Computed properties of MnCu2Ga (F-43m)

MnCu2Ga was built from MnCu2Ga (Fm-3m) by relaxing it anew from a structure of space group F-43m.

Structure relaxed by r2SCAN in the program VASP. Also run on that structure: LDA+SOC (VASP). Relaxed separately: PBEsol (VASP).

Computing times, on virtual CPUs of a shared Intel Xeon server
Method | k-points | One run
r2SCAN (VASP) | 10×10×10 | not given
PBEsol (VASP) | 10×10×10 | not given
LDA+SOC (VASP) | 10×10×10 | not given
rSCAN (VASP) | 10×10×10 | not given
r2SCAN-L (VASP) | 10×10×10 | not given
RPA@PBEsol (VASP) | n/a | not given
PBEsol+DMFT (w2dynamics) | 16×16×16 | 5.1 min on 8 CPUs
One run is the wall time to compute the 4-atom cell from scratch, at fixed geometry with those k-points, plus any analysis of its bands, orbitals and charges, which differs between methods. The RPA's time for a cell covers about twenty starts of its program, on the primitive cell and several k-meshes, which count as one run. DMFT's k-points and times are for primitive cells, which can have fewer atoms, and one run covers its bands and all the iterations of its loop.

r2SCAN: This metal's shear constants change too much with the k-mesh or smearing to give. r2SCAN tends to overstate a metal's moments. The formation energy's elemental references include antiferromagnetic fcc Mn. Bulk MnCu2Ga (F-43m) was computed with parallel spins. At its relaxed geometry under PBEsol, the lower of two antiparallel starts ends about 135 meV per magnetic atom higher, and no other order was tried.

data_MnCu2Ga
_symmetry_space_group_name_H-M 'F-43m'
_symmetry_Int_Tables_number 216
_cell_length_a 5.912
_cell_length_b 5.912
_cell_length_c 5.912
_cell_angle_alpha 90
_cell_angle_beta 90
_cell_angle_gamma 90
loop_
_atom_site_label
_atom_site_fract_x
_atom_site_fract_y
_atom_site_fract_z
Mn1 0 0 0.5
Cu1 0 0 0
Cu2 0.25 0.25 0.25
Ga1 0.25 0.25 0.75

At 0 K, PBEsol finds no imaginary vibration at the zone centre, though the machine-learned potential MACE-MPA-0 finds almost no stiffness against one strain. In r2SCAN another structure, of space group Fm-3m, lies 36 meV/atom lower. The RPA's numerical error is about 5 meV per atom in a crystal with a clear gap and 15 in one without (40 in a magnetic metal), or at times three times that, so it doesn't resolve smaller differences. Its formation energies count from magnetic elements whose own energies can be 0.1 to 0.2 eV per atom off. In RPA@PBEsol (VASP), at the r2SCAN geometry and so with some strain energy, this crystal's formation energy from the elements is −0.091 eV/atom, and another structure, of space group Fm-3m, lies 34 meV/atom lower.

Property | r2SCAN | PBEsol | LDA+SOC
Formation energy (eV/atom) | −0.114 | −0.020 | n/a
Spin moment per atom (μB) | 0.93 | 0.82 | 0.79
Volume per atom (Å³) | 12.92 | 12.42 | n/a
Bulk modulus (GPa) | 124 | 140 | n/a

It has no band gap in r2SCAN, and the states at the Fermi level are mainly Mn d and Cu d. Dynamical mean-field theory (PBEsol+DMFT in w2dynamics; U = 6 eV and J = 0.76 eV on Mn d) describes the paramagnet at 600 K. Such results depend on U and J. The paramagnet is a bad metal, in which d electrons of Mn scatter too strongly to form quasiparticles, so it has no mass enhancement. It has unscreened d moments of up to 3.2 μB.